Na5FeO4 (Pmmn)

The starting structure is that of Na5InO4 (Pmmn), with In replaced by Fe.

VASP relaxed the atoms and the lattice in PBE+U, with PBE PAW potentials (O, Na_pv, Fe_pv), a 520 eV cutoff, Gaussian smearing of 0.05 eV, U = 5.3 eV on Fe d and 3×3×4 k-points along the computed cell's own vectors. r2SCAN was run once at that geometry, with no U, from the same starting spins. The spins are collinear and spin–orbit coupling is left out, so no moment has an orbital part. An atom's moment is the part within a sphere round it, so the atoms' moments needn't add up to the cell's. In a test, such moments on V to Ni lay typically 0.2 to 0.4 μB from measured ordered moments. In a test, a search of spin orders like the one below ended with antiparallel spins for three in four known antiferromagnets, and with parallel ones for seven in eight ferromagnets.

Computing times, on virtual CPUs of a shared server
Method | k-points | Work | Runs | Total CPU time
PBE+U (VASP) | 3×3×4 | 1 cell of 20 atoms, relaxed | 3 | 28 min
r2SCAN (VASP) | 3×3×4 | 1 cell of 20 atoms, fixed geometry | 1 | 17 min
A total includes any relaxation, mostly from another method's geometry, and further runs for band edges, spin states, other properties or references, whose cells and meshes can differ.

The PBE+U formation energy is against the pure elements, each relaxed by the same method but with no U on Fe. It includes the fitted corrections of Wang et al. (2021) that the Materials Project uses: −0.687 eV for each O and −2.256 eV for each Fe. In a test on known compounds, such values lay typically 0.05 eV per atom from measured enthalpies, and over 0.18 in one case of ten. It doesn't show whether the crystal is stable against other compounds.

The crystal is orthorhombic (Pmmn). Its 20-atom cell in POSCAR format:
Na5FeO4
1.0
7.2298 0 0
0 7.4726 0
0 0 5.4766
O Na Fe
8 10 2
Direct
0 0.2188 0.0271
0 0.7812 0.0271
0.7759 0 0.4079
0.2241 0 0.4079
0.2759 0.5 0.5921
0.7241 0.5 0.5921
0.5 0.2812 0.9729
0.5 0.7188 0.9729
0.7392 0.6934 0.2576
0.2392 0.8066 0.7424
0 0.5 0.8136
0.5 0 0.1864
0.2608 0.6934 0.2576
0.7392 0.3066 0.2576
0.7608 0.8066 0.7424
0.2392 0.1934 0.7424
0.7608 0.1934 0.7424
0.2608 0.3066 0.2576
0 0 0.2179
0.5 0.5 0.7821

Spin moments in μB, in the same order of atoms:
PBE+U: 0.14 0.14 0.15 0.15 0.15 0.15 0.14 0.14 0.00 0.00 0.01 0.01 0.00 0.00 0.00 0.00 0.00 0.00 4.18 4.18
r2SCAN: 0.19 0.19 0.19 0.19 0.19 0.19 0.19 0.19 0.00 0.00 0.01 0.01 0.00 0.00 0.00 0.00 0.00 0.00 3.96 3.96

Net spin moment of the 20-atom cell: PBE+U gives 10.00 μB, r2SCAN gives 10.00 μB
Formation energy: PBE+U gives −1.655 eV/atom
Volume: PBE+U gives 14.79 Å³ per atom

In PBE+U the state given has parallel spins, and a gap at the computed k-points. Its spins started with sizes of 5 μB on Fe. The crystal was first relaxed from a start with parallel spins, and one other pattern of signs was then tried at that geometry. The first state is the one given. The other had antiparallel spins that cancel, and lay within 1 meV per atom of Fe of it, above or below. So small a difference leaves the true order open. The relaxation kept the symmetry of the atoms and their starting spins. Any distortions of under 0.02 Å were then averaged out.